Relaxed structures: KVS2O8

One point defect at a time was put into KVS2O8: S vacancy; S interstitial; V interstitial. The perfect cell has 36 atoms. Its lattice was held, and the atoms relaxed.

KVS2O8 (R-3), spin-polarized, relaxed in r2SCAN:
{"group": "R-3", "cell": {"a": 4.803, "c": 23.689}, "sites": [["K", "3a", 0, 0, 0], ["O", "6c", 0, 0, 0.2992], ["O", "18f", 0.0282, 0.6379, 0.8833], ["S", "6c", 0, 0, 0.238], ["V", "3b", 0, 0, 0.5]]}

KVS2O8 (started in R-3), spin-polarized, relaxed in r2SCAN+D3(BJ):
{"group": "P-1", "cell": {"a": 4.787, "b": 4.787, "c": 8.121, "alpha": 90.0, "beta": 107.14, "gamma": 120.0}, "sites": [["K", "1a", 0, 0, 0], ["O", "2i", 0.158, 0.2448, 0.6545], ["O", "2i", 0.2582, 0.5028, 0.3453], ["O", "2i", 0.3933, 0.697, 0.0898], ["O", "2i", 0.4102, 0.9135, 0.6542], ["S", "2i", 0.4807, 0.2404, 0.7208], ["V", "1g", 0, 0.5, 0.5]]}

A neutral S vacancy in KVS2O8 (R-3), 36-atom cell, spin-polarized, relaxed in r2SCAN:
35
Lattice="7.2044 -4.1595 0 7.2044 4.1595 0 -2.4015 1.3865 7.8965" pbc="T T T"
K 7.191 -4.137 0.04
K 4.953 0.075 0.103
K 9.474 -0.003 0.175
O 7.261 1.534 0.276
O 2.459 1.31 0.868
O 11.937 1.402 0.91
S 2.432 1.35 2.314
S 11.971 1.361 2.353
O 6.587 -0.14 2.747
O 8.782 -1.694 2.776
O 1.865 0.058 2.819
O 6.163 -2.72 2.856
O 4.01 -1.624 2.918
O 11.346 0.119 2.876
O 3.798 1.505 2.854
O 8.799 1.598 2.882
O 6.207 2.654 2.857
V 7.108 -1.211 3.769
V 9.493 2.613 3.843
V 5.007 2.736 3.858
O 8.19 -0.111 5.003
O 8.041 3.034 4.992
O 5.671 -1.124 5.113
O 3.434 -0.165 5.107
O 0.562 1.283 5.069
O 5.386 1.285 5.144
O 10.118 1.349 5.133
O 3.223 3.094 5.156
O 5.833 3.969 5.199
S 0.055 0.022 5.603
S 4.799 -0.008 5.62
S 9.545 0.007 5.603
O 0.171 -0.052 7.041
O 9.441 0.08 7.044
O 4.823 -0.04 7.07

A neutral S vacancy in KVS2O8 (R-3), 36-atom cell, spin-polarized, relaxed in PBEsol (doubtful):
35
Lattice="7.1887 -4.1504 0 7.1887 4.1504 0 -2.3962 1.3835 8.0709" pbc="T T T"
K 4.948 0.111 0.054
K 7.219 4.054 0.062
K 9.346 0.103 0.229
O 7.136 1.487 0.347
O 11.946 1.315 0.997
O 2.504 1.361 0.957
S 11.976 1.349 2.446
S 2.431 1.376 2.407
O 8.74 -1.648 2.848
O 6.558 -0.122 2.861
O 1.854 0.088 2.897
O 8.79 1.596 2.907
O 6.197 -2.702 2.951
O 4.024 -1.62 2.973
O 11.362 0.11 3.032
O 3.789 1.551 2.996
O 6.208 2.636 3.01
V 7.105 -1.204 3.856
V 9.476 2.604 3.895
V 4.993 2.746 3.991
O 8.167 -0.118 5.025
O 0.556 1.286 5.136
O 8.026 3.01 5.097
O 5.687 -1.134 5.168
O 3.43 -0.188 5.181
O 5.372 1.284 5.222
O 10.099 1.335 5.213
O 3.212 3.067 5.285
O 5.802 3.948 5.289
S 0.069 0.015 5.686
S 4.794 -0.025 5.698
S 9.512 0.014 5.692
O 0.159 -0.026 7.135
O 9.33 0.087 7.13
O 4.843 -0.076 7.151

A neutral S vacancy in KVS2O8 (R-3), 36-atom cell, spin-polarized, relaxed in r2SCAN+D3(BJ) (doubtful):
35
Lattice="7.1812 -4.1461 0 7.1812 4.1461 0 -2.3937 1.382 7.6359" pbc="T T T"
K 7.163 -4.134 0.034
K 9.489 -0.031 0.123
K 4.929 0.084 0.113
O 7.296 1.505 0.228
O 2.429 1.306 0.742
O 11.908 1.405 0.777
S 2.417 1.347 2.186
S 11.932 1.36 2.218
O 6.559 -0.131 2.62
O 6.144 -2.714 2.729
O 8.764 -1.674 2.659
O 1.838 0.06 2.695
O 11.299 0.119 2.732
O 3.791 1.483 2.71
O 6.195 2.652 2.711
O 3.992 -1.611 2.781
O 8.76 1.588 2.761
V 7.083 -1.201 3.642
V 9.457 2.608 3.713
V 4.992 2.726 3.712
O 8.157 -0.103 4.894
O 0.567 1.282 4.937
O 8.008 3.017 4.88
O 5.639 -1.129 4.984
O 3.411 -0.151 4.967
O 5.377 1.281 5.004
O 10.1 1.343 4.997
O 3.208 3.069 4.998
O 5.803 3.969 5.052
S 0.044 0.028 5.471
S 4.776 -0.004 5.483
S 9.526 0.002 5.465
O 0.138 -0.036 6.911
O 4.794 -0.029 6.932
O 9.453 0.065 6.907

A neutral S interstitial in KVS2O8 (R-3), 36-atom cell, spin-polarized, relaxed in r2SCAN:
37
Lattice="7.2044 -4.1595 0 7.2044 4.1595 0 -2.4015 1.3865 7.8965" pbc="T T T"
K 9.649 -0.035 0.011
S 5.687 -2.47 0.701
O 2.24 1.402 0.842
O 7.217 1.206 0.894
S 7.196 1.316 2.337
S 2.319 1.387 2.291
S 4.867 -2.74 2.507
O 3.74 1.525 2.713
O 6.373 2.498 2.736
O 3.956 -1.619 2.838
O 1.762 0.107 2.807
O 11.359 0.132 2.762
O 8.584 1.499 2.846
O 8.743 -1.636 2.858
O 6.617 0.086 2.932
O 6.147 -2.707 3.236
V 4.781 2.767 3.922
V 9.566 2.787 4.023
V 7.246 -1.356 4.156
O 5.433 1.293 5.007
O 3.432 -0.067 5.096
O 10.247 1.268 5.147
O 3.197 3.009 5.144
O 7.96 2.983 5.143
O 5.779 3.997 5.206
O 5.625 -1.098 5.3
O 8.236 -0.078 5.298
O 0.591 1.242 5.299
S 4.803 0.098 5.634
S 9.671 0.022 5.703
S 7.174 4.106 5.711
O 9.749 0.006 7.15
O 4.79 0.305 7.061
O 7.156 4.044 7.154
O 2.269 -1.211 7.478
K 2.229 1.566 7.788
K 5.001 5.077 7.835

A neutral S interstitial in KVS2O8 (R-3), 36-atom cell, spin-polarized, relaxed in PBEsol:
37
Lattice="7.1887 -4.1504 0 7.1887 4.1504 0 -2.3962 1.3835 8.0709" pbc="T T T"
K 7.417 3.657 0.215
S 5.618 -2.423 0.692
O 2.25 1.429 0.933
O 7.223 1.131 0.986
S 7.195 1.281 2.434
S 2.33 1.393 2.391
S 4.871 -2.718 2.556
O 11.369 0.125 2.83
O 3.762 1.511 2.813
O 6.356 2.474 2.8
O 3.954 -1.603 2.936
O 1.767 0.093 2.882
O 8.587 1.491 2.943
O 8.745 -1.624 2.984
O 6.612 0.06 3.063
O 6.197 -2.665 3.228
V 4.778 2.756 3.993
V 9.551 2.782 4.108
V 7.24 -1.359 4.263
O 5.406 1.304 5.124
O 3.399 -0.081 5.205
O 10.219 1.293 5.235
O 3.219 3.008 5.216
O 7.95 2.978 5.238
O 5.753 4.013 5.186
O 5.615 -1.107 5.375
O 8.222 -0.104 5.443
O 0.588 1.255 5.395
S 4.783 0.085 5.735
S 9.678 0.027 5.801
S 7.124 4.101 5.77
O 4.768 0.261 7.178
O 7.023 4.033 7.217
O 9.806 0.016 7.254
O 2.139 -1.148 7.695
K 2.185 1.582 7.893
K 7.212 1.334 7.99

A neutral S interstitial in KVS2O8 (R-3), 36-atom cell, spin-polarized, relaxed in r2SCAN+D3(BJ):
37
Lattice="7.1812 -4.1461 0 7.1812 4.1461 0 -2.3937 1.382 7.6359" pbc="T T T"
K 9.63 -0.025 0.047
S 5.69 -2.473 0.645
O 2.222 1.398 0.708
O 7.188 1.221 0.766
S 7.164 1.317 2.207
S 2.305 1.381 2.156
S 4.835 -2.745 2.409
O 3.726 1.518 2.574
O 6.35 2.503 2.611
O 3.932 -1.61 2.716
O 8.71 -1.624 2.72
O 1.739 0.105 2.671
O 11.284 0.124 2.661
O 8.554 1.484 2.719
O 6.579 0.082 2.787
O 6.105 -2.728 3.158
V 4.761 2.759 3.799
V 9.528 2.777 3.893
V 7.221 -1.357 4.018
O 5.453 1.288 4.847
O 3.433 -0.037 4.913
O 10.229 1.249 4.992
O 3.179 2.98 5.032
O 7.917 2.957 4.989
O 8.203 -0.071 5.149
O 5.752 3.977 5.109
O 5.603 -1.104 5.157
O 0.598 1.23 5.16
S 4.797 0.107 5.469
S 9.634 0.021 5.566
S 7.159 4.085 5.582
O 4.779 0.327 6.891
O 9.698 0.029 7.012
O 7.174 4.022 7.024
O 2.307 -1.205 7.142
K 2.242 1.565 7.578
K 5 5.085 7.555

A neutral V interstitial in KVS2O8 (R-3), 36-atom cell, spin-polarized, relaxed in r2SCAN:
37
Lattice="7.2044 -4.1595 0 7.2044 4.1595 0 -2.4015 1.3865 7.8965" pbc="T T T"
K 0.385 -0.064 0.078
K 4.863 0.221 0.161
K 9.223 -0.082 0.355
O 12.308 1.195 0.701
O 7.032 1.574 0.739
O 2.574 1.477 0.756
S 12.073 1.296 2.159
S 2.433 1.41 2.209
S 7.128 1.445 2.197
O 4.071 -1.64 2.403
O 1.738 0.142 2.557
O 6.564 0.125 2.588
O 11.353 0.108 2.647
O 8.571 1.492 2.563
O 8.821 -1.598 2.669
O 6.19 -2.783 2.803
O 3.755 1.428 2.865
O 6.398 2.541 2.852
V 2.47 -1.371 3.684
V 7.17 -1.377 3.859
V 4.749 2.788 4.061
O 8.201 -0.024 4.953
O 8.072 2.992 5.005
O 5.53 -1.164 5.12
O 10.236 1.313 5.125
O 0.624 1.275 5.178
O 3.319 -0.187 5.341
O 5.311 1.244 5.325
O 3.133 3.074 5.489
O 5.892 3.993 5.457
S 9.485 0.092 5.639
S 0.125 -0.015 5.654
S 4.787 -0.057 5.751
V 9.411 2.629 6.596
O 0.502 -0.187 7.094
O 9.227 0.44 7.057
O 4.811 -0.176 7.205

A neutral V interstitial in KVS2O8 (R-3), 36-atom cell, spin-polarized, relaxed in PBEsol:
37
Lattice="7.1887 -4.1504 0 7.1887 4.1504 0 -2.3962 1.3835 8.0709" pbc="T T T"
K 0.4 -0.02 0.183
K 4.896 0.193 0.204
K 9.194 -0.105 0.413
O 12.116 1.184 0.694
O 7.013 1.628 0.839
O 2.64 1.453 0.858
S 12.017 1.296 2.183
S 2.459 1.402 2.317
S 7.118 1.461 2.303
O 4.027 -1.635 2.491
O 6.561 0.116 2.647
O 6.212 -2.734 2.706
O 8.8 -1.593 2.731
O 1.766 0.121 2.666
O 11.359 0.092 2.744
O 8.571 1.507 2.666
O 3.771 1.44 3.012
O 6.38 2.539 2.998
V 2.468 -1.374 3.812
V 7.143 -1.385 3.896
V 4.742 2.792 4.177
O 8.169 -0.055 5.015
O 5.51 -1.161 5.14
O 8.077 2.962 5.116
O 0.614 1.275 5.192
O 10.197 1.33 5.232
O 5.272 1.258 5.437
O 3.287 -0.209 5.459
O 3.141 3.073 5.611
O 5.876 3.968 5.55
S 0.133 -0.003 5.732
S 9.44 0.086 5.73
S 4.779 -0.075 5.832
V 9.386 2.597 6.709
O 9.152 0.455 7.15
O 0.529 -0.128 7.178
O 4.846 -0.232 7.293

A neutral V interstitial in KVS2O8 (R-3), 36-atom cell, spin-polarized, relaxed in r2SCAN+D3(BJ):
37
Lattice="7.1812 -4.1461 0 7.1812 4.1461 0 -2.3937 1.382 7.6359" pbc="T T T"
K 0.341 -0.077 0.021
K 4.824 0.208 0.141
K 9.215 -0.07 0.286
O 2.513 1.471 0.617
O 7.025 1.525 0.605
O 5.197 -2.921 0.676
S 12.052 1.295 2.113
S 2.404 1.411 2.071
S 7.104 1.429 2.064
O 4.082 -1.617 2.328
O 1.709 0.147 2.436
O 8.543 1.478 2.444
O 6.529 0.128 2.491
O 11.284 0.112 2.53
O 8.789 -1.583 2.557
O 3.745 1.418 2.693
O 6.372 2.55 2.677
O 6.152 -2.813 2.826
V 2.455 -1.36 3.54
V 7.154 -1.363 3.772
V 4.733 2.773 3.899
O 8.021 2.977 4.828
O 8.168 0.004 4.854
O 5.512 -1.176 5.034
O 10.231 1.303 4.957
O 5.319 1.235 5.136
O 0.63 1.272 5.086
O 3.303 -0.165 5.164
O 3.119 3.044 5.305
O 5.859 3.982 5.309
S 0.113 -0.027 5.511
S 9.48 0.09 5.492
S 4.766 -0.039 5.604
V 9.381 2.621 6.389
O 0.492 -0.246 6.945
O 9.277 0.435 6.917
O 4.756 -0.103 7.056
